Relaxed structures: LaCo2

In LaCo2, one La atom in 8 was replaced by Ce or Lu. All runs used one cell of 24 atoms, in which the atoms and the lattice relaxed.

LaCo2 (P6/mmm), spin-polarized, relaxed in LDA (our DFT code):
{"group": "P6/mmm", "cell": {"a": 3.842, "c": 4.125}, "sites": [["Co", "2d", "1/3", "2/3", 0.5], ["La", "1a", 0, 0, 0]]}

Ce substituting for La in LaCo2 (P6/mmm), 1 in 8, spin-polarized, relaxed in PBEsol (VASP) (doubtful):
{"group": "P6/mmm", "cell": {"a": 7.759, "c": 8.255}, "sites": [["Ce", "1a", 0, 0, 0], ["Co", "4h", "1/3", "2/3", 0.2505], ["Co", "12o", 0.1657, 0.3315, 0.2453], ["La", "1b", 0, 0, 0.5], ["La", "3f", 0, 0.5, 0], ["La", "3g", 0, 0.5, 0.5]]}

Ce substituting for La in LaCo2 (P6/mmm), 1 in 8, spin-polarized, relaxed in LDA (our DFT code):
{"group": "P6/mmm", "cell": {"a": 7.687, "c": 8.146}, "sites": [["Ce", "1a", 0, 0, 0], ["Co", "4h", "1/3", "2/3", 0.2512], ["Co", "12o", 0.1657, 0.3315, 0.245], ["La", "1b", 0, 0, 0.5], ["La", "3f", 0, 0.5, 0], ["La", "3g", 0, 0.5, 0.5]]}

Lu substituting for La in LaCo2 (P6/mmm), 1 in 8, spin-polarized, relaxed in PBEsol (VASP):
{"group": "P6/mmm", "cell": {"a": 7.73, "c": 8.27}, "sites": [["Co", "4h", "1/3", "2/3", 0.2522], ["Co", "12o", 0.1655, 0.3309, 0.2437], ["La", "1b", 0, 0, 0.5], ["La", "3f", 0, 0.5, 0], ["La", "3g", 0, 0.5, 0.5], ["Lu", "1a", 0, 0, 0]]}

Lu substituting for La in LaCo2 (P6/mmm), 1 in 8, spin-polarized, relaxed in LDA (our DFT code):
{"group": "P6/mmm", "cell": {"a": 7.657, "c": 8.156}, "sites": [["Co", "4h", "1/3", "2/3", 0.2532], ["Co", "12o", 0.1654, 0.3308, 0.2429], ["La", "1b", 0, 0, 0.5], ["La", "3f", 0, 0.5, 0], ["La", "3g", 0, 0.5, 0.5], ["Lu", "1a", 0, 0, 0]]}

Lu substituting for La in LaCo2 (P6/mmm), 1 in 8, spin-polarized, relaxed in r2SCAN (our DFT code) (doubtful):
{"group": "P6/mmm", "cell": {"a": 7.868, "c": 8.658}, "sites": [["Co", "4h", "1/3", "2/3", 0.2507], ["Co", "12o", 0.1652, 0.3305, 0.2438], ["La", "1b", 0, 0, 0.5], ["La", "3f", 0, 0.5, 0], ["La", "3g", 0, 0.5, 0.5], ["Lu", "1a", 0, 0, 0]]}
